Monoclinic TaMoAs4 from first principles

This crystal was derived from NbAs2 (C2/m) by making a 1 + 1 superlattice of Nb and Mo (010) planes, then replacing Nb by Ta.

How was it computed?
We optimised the atoms and lattice with plane-wave r2SCAN in our DFT code, keeping the symmetry. For comparison we relaxed it with the hybrid HSE06 (our DFT code), PBEsol (our DFT code) and the machine-learned potential MACE-MPA-0.

Computing times, on virtual CPUs of a shared AMD EPYC server
Method | k-points | One run
r2SCAN (our DFT code) | 9×4×4 | 2.2 min on 1 CPU
r2SCAN (VASP) | 9×4×4 | not given
PBEsol (our DFT code) | 9×4×4 | 74 s on 1 CPU
mBEEF (VASP) | 9×4×4 | not given
HSE06 (our DFT code) | 9×4×4 | 2.1 min on 8 CPUs
MACE-MPA-0 | n/a | under 1 s on 1 CPU
One run is the wall time to compute the 12-atom cell from scratch, at fixed geometry with those k-points, plus any analysis of its bands, orbitals and charges, which differs between methods.

HSE06 tends to make a metal's bands too wide and its moments too large, so a GGA is often nearer to measurement. The density of states is a broadened average over interpolated bands, and can be 20% or more from the value at the Fermi level itself. The k-mesh alone can make changes of about 3% in the density of states, so its trend here is hardly resolved.

What does the calculation predict?
Property | r2SCAN | HSE06 | PBEsol | MACE-MPA-0
Formation energy (eV/atom) | −0.394 | −0.453 | −0.404 | −0.363
Volume per atom (Å³) | 17.52 | 17.18 | 17.10 | 17.66
Bulk modulus (GPa) | n/a | n/a | 150 | 150
Density of states within 0.4 eV of E_F (states/eV per atom) | 0.32 | 0.22 | 0.35 | n/a
Shear modulus (GPa) | n/a | n/a | 92 | 86
Debye temperature from elasticity (K) | n/a | n/a | 404 | 392

It has no band gap in r2SCAN. It has none in HSE06 either.

What is known of its stability?
At 0 K, PBEsol finds no imaginary vibration at the zone centre.

Where are the atoms?
data_TaMoAs4
_symmetry_space_group_name_H-M 'P2/m'
_symmetry_Int_Tables_number 10
_cell_length_a 7.762
_cell_length_b 3.378
_cell_length_c 8.638
_cell_angle_alpha 90
_cell_angle_beta 111.81
_cell_angle_gamma 90
loop_
_atom_site_label
_atom_site_fract_x
_atom_site_fract_y
_atom_site_fract_z
As1 0.6156 0 0.1414
As2 0.1114 0.5 0.6446
As3 0.2973 0 0.3998
As4 0.1978 0.5 0.0903
Mo1 0.0439 0 0.8447
Ta1 0.5415 0.5 0.3424